Relaxed structures: SnGe3S2Se2

In SnGe3S2Se2, a fraction x of the Se atoms was replaced by Te. Every composition used one cell of 16 atoms with 4 of these sites, and the atoms and the lattice relaxed.

SnGe3S2Se2 (Cm), relaxed in PBEsol (GPAW):
{"group": "Cm", "cell": {"a": 6.768, "b": 3.899, "c": 13.266, "beta": 99.99}, "sites": [["Ge", "2a", 0.0008, 0, 0.0129], ["Ge", "2a", 0.2449, 0.5, 0.2422], ["Ge", "2a", 0.252, 0, 0.7625], ["S", "2a", 0.3728, 0, 0.1118], ["S", "2a", 0.3798, 0.5, 0.6315], ["Se", "2a", 0.1194, 0, 0.3528], ["Se", "2a", 0.1263, 0.5, 0.8731], ["Sn", "2a", 0.0038, 0.5, 0.5133]]}

SnGe3S2Te2 (Cm), relaxed in PBEsol (GPAW):
{"group": "Cm", "cell": {"a": 6.997, "b": 4.031, "c": 13.626, "beta": 100.07}, "sites": [["Ge", "2a", 0.0035, 0, 0.0222], ["Ge", "2a", 0.2432, 0.5, 0.2351], ["Ge", "2a", 0.25, 0, 0.7555], ["S", "2a", 0.3723, 0, 0.1105], ["S", "2a", 0.3789, 0.5, 0.6282], ["Sn", "2a", 0.0071, 0.5, 0.522], ["Te", "2a", 0.1191, 0, 0.3529], ["Te", "2a", 0.1259, 0.5, 0.8736]]}
